Relaxed structures: Cr3Rh

In Cr3Rh, one Rh atom in 8 was replaced by Co, Pt or Au. All runs used one cell of 32 atoms, in which the atoms and the lattice relaxed.

Co substituting for Rh in Cr3Rh (Pm-3n), 1 in 8, spin-polarized, relaxed in r2SCAN (doubtful):
{"group": "Im-3", "cell": {"a": 9.553}, "sites": [["Co", "2a", 0, 0, 0], ["Cr", "24g", 0, 0.1317, 0.2535], ["Cr", "24g", 0, 0.3671, 0.2415], ["Rh", "6b", 0, 0, 0.5], ["Rh", "8c", 0.25, 0.25, 0.25]]}

Co substituting for Rh in Cr3Rh (Pm-3n), 1 in 8, spin-polarized, relaxed in PBEsol:
{"group": "Im-3", "cell": {"a": 9.116}, "sites": [["Co", "2a", 0, 0, 0], ["Cr", "24g", 0, 0.1209, 0.2438], ["Cr", "24g", 0, 0.3767, 0.2503], ["Rh", "6b", 0, 0, 0.5], ["Rh", "8c", 0.25, 0.25, 0.25]]}

Pt substituting for Rh in Cr3Rh (Pm-3n), 1 in 8, relaxed in r2SCAN:
{"group": "Im-3", "cell": {"a": 9.2}, "sites": [["Cr", "24g", 0, 0.1287, 0.2518], ["Cr", "24g", 0, 0.3725, 0.25], ["Pt", "2a", 0, 0, 0], ["Rh", "6b", 0, 0, 0.5], ["Rh", "8c", 0.25, 0.25, 0.25]]}

Au substituting for Rh in Cr3Rh (Pm-3n), 1 in 8, relaxed in r2SCAN:
{"group": "Im-3", "cell": {"a": 9.217}, "sites": [["Au", "2a", 0, 0, 0], ["Cr", "24g", 0, 0.1314, 0.2543], ["Cr", "24g", 0, 0.3709, 0.2498], ["Rh", "6b", 0, 0, 0.5], ["Rh", "8c", 0.25, 0.25, 0.25]]}

Au substituting for Rh in Cr3Rh (Pm-3n), 1 in 8, relaxed in PBEsol:
{"group": "Im-3", "cell": {"a": 9.172}, "sites": [["Au", "2a", 0, 0, 0], ["Cr", "24g", 0, 0.1291, 0.2544], ["Cr", "24g", 0, 0.373, 0.2498], ["Rh", "6b", 0, 0, 0.5], ["Rh", "8c", 0.25, 0.25, 0.25]]}

Au substituting for Rh in Cr3Rh (Pm-3n), 1 in 8, relaxed in HSE06:
{"group": "Im-3", "cell": {"a": 9.185}, "sites": [["Au", "2a", 0, 0, 0], ["Cr", "24g", 0, 0.1384, 0.2537], ["Cr", "24g", 0, 0.3654, 0.2512], ["Rh", "6b", 0, 0, 0.5], ["Rh", "8c", 0.25, 0.25, 0.25]]}
